Relaxed structures: Pb4S3Se

In Pb4S3Se, one Se atom in 4 was replaced by Cl or As. All runs used one cell of 32 atoms, in which the atoms and the lattice relaxed.

Pb4S3Se (I4/mmm), relaxed in PBE (VASP):
{"group": "I4/mmm", "cell": {"a": 6.076, "c": 12.087}, "sites": [["Pb", "4c", 0, 0.5, 0], ["Pb", "4e", 0, 0, 0.2444], ["S", "2a", 0, 0, 0], ["S", "4d", 0, 0.5, 0.25], ["Se", "2b", 0, 0, 0.5]]}

Cl substituting for Se in Pb4S3Se (I4/mmm), 1 in 4, relaxed in PBE (VASP):
{"group": "I4/mmm", "cell": {"a": 8.593, "c": 24.19}, "sites": [["Cl", "2b", 0, 0, 0.5], ["Pb", "4e", 0, 0, 0.1294], ["Pb", "4e", 0, 0, 0.368], ["Pb", "8f", 0.25, 0.25, 0.25], ["Pb", "8g", 0, 0.5, 0.1226], ["Pb", "8h", 0.2457, 0.2457, 0], ["S", "4c", 0, 0.5, 0], ["S", "4e", 0, 0, 0.2513], ["S", "16m", 0.2499, 0.2499, 0.1245], ["Se", "2a", 0, 0, 0], ["Se", "4d", 0, 0.5, 0.25]]}

As substituting for Se in Pb4S3Se (I4/mmm), 1 in 4, spin-polarized, relaxed in PBE (VASP):
{"group": "I4/mmm", "cell": {"a": 8.551, "c": 24.133}, "sites": [["As", "2b", 0, 0, 0.5], ["Pb", "4e", 0, 0, 0.1278], ["Pb", "4e", 0, 0, 0.3754], ["Pb", "8f", 0.25, 0.25, 0.25], ["Pb", "8g", 0, 0.5, 0.1221], ["Pb", "8h", 0.2459, 0.2459, 0.5], ["S", "4c", 0, 0.5, 0], ["S", "4e", 0, 0, 0.2492], ["S", "16m", 0.2498, 0.2498, 0.1253], ["Se", "2a", 0, 0, 0], ["Se", "4d", 0, 0.5, 0.25]]}
